Relaxed structures: GeSiO4

A uniaxial stress strained GeSiO4 along [010]. Positive strain is tensile. Indices refer to the conventional cell of the ordered crystal (Pc). The atoms and the rest of the lattice relaxed, so that the only stress is the imposed one.

GeSiO4 (Pc), +0.5% uniaxial strain along [010], relaxed in PBEsol (Quantum ESPRESSO):
{"group": "Pc", "cell": {"a": 5.032, "b": 7.095, "c": 5.147, "beta": 90.5}, "sites": [["Ge", "2a", 0.9982, 0.1278, 0.4523], ["O", "2a", 0.333, 0.1837, 0.5015], ["O", "2a", 0.4283, 0.4645, 0.8311], ["O", "2a", 0.8146, 0.3254, 0.5412], ["O", "2a", 0.9266, 0.0793, 0.1249], ["Si", "2a", 0.4993, 0.3779, 0.549]]}

GeSiO4 (Pc), +1% uniaxial strain along [010], relaxed in PBEsol (Quantum ESPRESSO):
{"group": "Pc", "cell": {"a": 5.03, "b": 7.13, "c": 5.145, "beta": 90.5}, "sites": [["Ge", "2a", 0.998, 0.1278, 0.4533], ["O", "2a", 0.3327, 0.1847, 0.5022], ["O", "2a", 0.4287, 0.4656, 0.8296], ["O", "2a", 0.8143, 0.3248, 0.5407], ["O", "2a", 0.927, 0.0783, 0.126], ["Si", "2a", 0.4993, 0.378, 0.5482]]}

GeSiO4 (Pc), +1.5% uniaxial strain along [010], relaxed in PBEsol (Quantum ESPRESSO):
{"group": "Pc", "cell": {"a": 5.029, "b": 7.166, "c": 5.142, "beta": 90.48}, "sites": [["Ge", "2a", 0.9979, 0.1279, 0.454], ["O", "2a", 0.3322, 0.1857, 0.5026], ["O", "2a", 0.4293, 0.4663, 0.8289], ["O", "2a", 0.814, 0.3242, 0.5402], ["O", "2a", 0.9276, 0.0774, 0.1266], ["Si", "2a", 0.4991, 0.3781, 0.5478]]}

GeSiO4 (Pc), +1.5% uniaxial strain along [010], other dimensions held, relaxed in PBEsol (Quantum ESPRESSO):
{"group": "Pc", "cell": {"a": 5.034, "b": 7.166, "c": 5.151, "beta": 90.53}, "sites": [["Ge", "2a", 0.9979, 0.1278, 0.4547], ["O", "2a", 0.3319, 0.1857, 0.5033], ["O", "2a", 0.4295, 0.4675, 0.8268], ["O", "2a", 0.8137, 0.3239, 0.5403], ["O", "2a", 0.9277, 0.0771, 0.1279], ["Si", "2a", 0.4992, 0.378, 0.547]]}
